Relaxed structures: CoFe

In CoFe, every Co atom was replaced by Ni or Pd. Each began in the structure of CoFe, and the atoms and the lattice relaxed within its symmetry.

CoFe (P-6m2), relaxed in PBEsol (Quantum ESPRESSO):
{"group": "P-6m2", "cell": {"a": 2.422, "c": 3.864}, "sites": [["Co", "1d", "1/3", "2/3", 0.5], ["Fe", "1a", 0, 0, 0]]}

CoFe (P-6m2), relaxed in BLYP (VASP):
{"group": "P-6m2", "cell": {"a": 2.493, "c": 3.969}, "sites": [["Co", "1d", "1/3", "2/3", 0.5], ["Fe", "1a", 0, 0, 0]]}

CoFe (P-6m2), relaxed in LAK (VASP):
{"group": "P-6m2", "cell": {"a": 2.463, "c": 3.94}, "sites": [["Co", "1d", "1/3", "2/3", 0.5], ["Fe", "1a", 0, 0, 0]]}

NiFe (P-6m2), spin-polarized, relaxed in PBEsol (Quantum ESPRESSO):
{"group": "P-6m2", "cell": {"a": 2.475, "c": 4.058}, "sites": [["Fe", "1a", 0, 0, 0], ["Ni", "1d", "1/3", "2/3", 0.5]]}

NiFe (P-6m2), spin-polarized, relaxed in LAK (VASP):
{"group": "P-6m2", "cell": {"a": 2.552, "c": 4.206}, "sites": [["Fe", "1a", 0, 0, 0], ["Ni", "1d", "1/3", "2/3", 0.5]]}

PdFe (P-6m2), spin-polarized, relaxed in BLYP (VASP):
{"group": "P-6m2", "cell": {"a": 2.777, "c": 4.402}, "sites": [["Fe", "1a", 0, 0, 0], ["Pd", "1d", "1/3", "2/3", 0.5]]}

PdFe (P-6m2), spin-polarized, relaxed in LAK (VASP):
{"group": "P-6m2", "cell": {"a": 2.784, "c": 4.383}, "sites": [["Fe", "1a", 0, 0, 0], ["Pd", "1d", "1/3", "2/3", 0.5]]}

PdFe (P-6m2), held on the lattice of CoFe, spin-polarized, relaxed in PBEsol (Quantum ESPRESSO):
{"group": "P-6m2", "cell": {"a": 2.422, "c": 3.864}, "sites": [["Fe", "1a", 0, 0, 0], ["Pd", "1d", "1/3", "2/3", 0.5]]}

PdFe (P-6m2), held on the lattice of CoFe, spin-polarized, relaxed in LAK (VASP) (doubtful):
{"group": "P-6m2", "cell": {"a": 2.463, "c": 3.94}, "sites": [["Fe", "1a", 0, 0, 0], ["Pd", "1d", "1/3", "2/3", 0.5]]}
